Relaxed structures: Mg3ZnS4

In Mg3ZnS4, every Zn atom was replaced by Be or Cd. Each began in the structure of Mg3ZnS4, and the atoms and the lattice relaxed within its symmetry.

Mg3ZnS4 (R-3m), relaxed in optPBE-vdW (VASP):
{"group": "R-3m", "cell": {"a": 3.685, "c": 36.038}, "sites": [["Mg", "3b", 0, 0, 0.5], ["Mg", "6c", 0, 0, 0.2505], ["S", "6c", 0, 0, 0.1247], ["S", "6c", 0, 0, 0.374], ["Zn", "3a", 0, 0, 0]]}

Mg3ZnS4 (R-3m), relaxed in r2SCAN+D4 (our DFT code):
{"group": "R-3m", "cell": {"a": 3.643, "c": 35.64}, "sites": [["Mg", "3b", 0, 0, 0.5], ["Mg", "6c", 0, 0, 0.2508], ["S", "6c", 0, 0, 0.1246], ["S", "6c", 0, 0, 0.3734], ["Zn", "3a", 0, 0, 0]]}

Mg3ZnS4 (R-3m), relaxed in PBEsol+D3(BJ) (SIESTA):
{"group": "R-3m", "cell": {"a": 3.611, "c": 35.333}, "sites": [["Mg", "3b", 0, 0, 0.5], ["Mg", "6c", 0, 0, 0.2512], ["S", "6c", 0, 0, 0.1244], ["S", "6c", 0, 0, 0.3726], ["Zn", "3a", 0, 0, 0]]}

Mg3BeS4 (R-3m), unstable to distortion according to a learned potential, relaxed in PBEsol (our DFT code):
{"group": "R-3m", "cell": {"a": 3.553, "c": 35.166}, "sites": [["Be", "3a", 0, 0, 0], ["Mg", "3b", 0, 0, 0.5], ["Mg", "6c", 0, 0, 0.2531], ["S", "6c", 0, 0, 0.1234], ["S", "6c", 0, 0, 0.3688]]}

Mg3BeS4 (R-3m), unstable to distortion according to a learned potential, relaxed in optPBE-vdW (VASP):
{"group": "R-3m", "cell": {"a": 3.594, "c": 35.481}, "sites": [["Be", "3a", 0, 0, 0], ["Mg", "3b", 0, 0, 0.5], ["Mg", "6c", 0, 0, 0.2529], ["S", "6c", 0, 0, 0.1235], ["S", "6c", 0, 0, 0.3694]]}

Mg3BeS4 (R-3m), unstable to distortion according to a learned potential, relaxed in r2SCAN+D4 (our DFT code):
{"group": "R-3m", "cell": {"a": 3.562, "c": 35.168}, "sites": [["Be", "3a", 0, 0, 0], ["Mg", "3b", 0, 0, 0.5], ["Mg", "6c", 0, 0, 0.2529], ["S", "6c", 0, 0, 0.1235], ["S", "6c", 0, 0, 0.3694]]}

Mg3CdS4 (R-3m), relaxed in optPBE-vdW (VASP):
{"group": "R-3m", "cell": {"a": 3.75, "c": 36.863}, "sites": [["Cd", "3a", 0, 0, 0], ["Mg", "3b", 0, 0, 0.5], ["Mg", "6c", 0, 0, 0.248], ["S", "6c", 0, 0, 0.126], ["S", "6c", 0, 0, 0.3787]]}

Mg3CdS4 (R-3m), relaxed in PBEsol+D3(BJ) (SIESTA):
{"group": "R-3m", "cell": {"a": 3.682, "c": 36.002}, "sites": [["Cd", "3a", 0, 0, 0], ["Mg", "3b", 0, 0, 0.5], ["Mg", "6c", 0, 0, 0.2486], ["S", "6c", 0, 0, 0.1257], ["S", "6c", 0, 0, 0.3775]]}

Mg3CdS4 (R-3m), held on the lattice of Mg3ZnS4, relaxed in r2SCAN (our DFT code):
{"group": "R-3m", "cell": {"a": 3.657, "c": 35.782}, "sites": [["Cd", "3a", 0, 0, 0], ["Mg", "3b", 0, 0, 0.5], ["Mg", "6c", 0, 0, 0.2481], ["S", "6c", 0, 0, 0.126], ["S", "6c", 0, 0, 0.3783]]}

Mg3CdS4 (R-3m), held on the lattice of Mg3ZnS4, relaxed in PBEsol (our DFT code):
{"group": "R-3m", "cell": {"a": 3.638, "c": 35.595}, "sites": [["Cd", "3a", 0, 0, 0], ["Mg", "3b", 0, 0, 0.5], ["Mg", "6c", 0, 0, 0.2483], ["S", "6c", 0, 0, 0.1259], ["S", "6c", 0, 0, 0.3779]]}

Mg3CdS4 (R-3m), held on the lattice of Mg3ZnS4, relaxed in optPBE-vdW (VASP):
{"group": "R-3m", "cell": {"a": 3.685, "c": 36.038}, "sites": [["Cd", "3a", 0, 0, 0], ["Mg", "3b", 0, 0, 0.5], ["Mg", "6c", 0, 0, 0.2478], ["S", "6c", 0, 0, 0.1261], ["S", "6c", 0, 0, 0.3789]]}
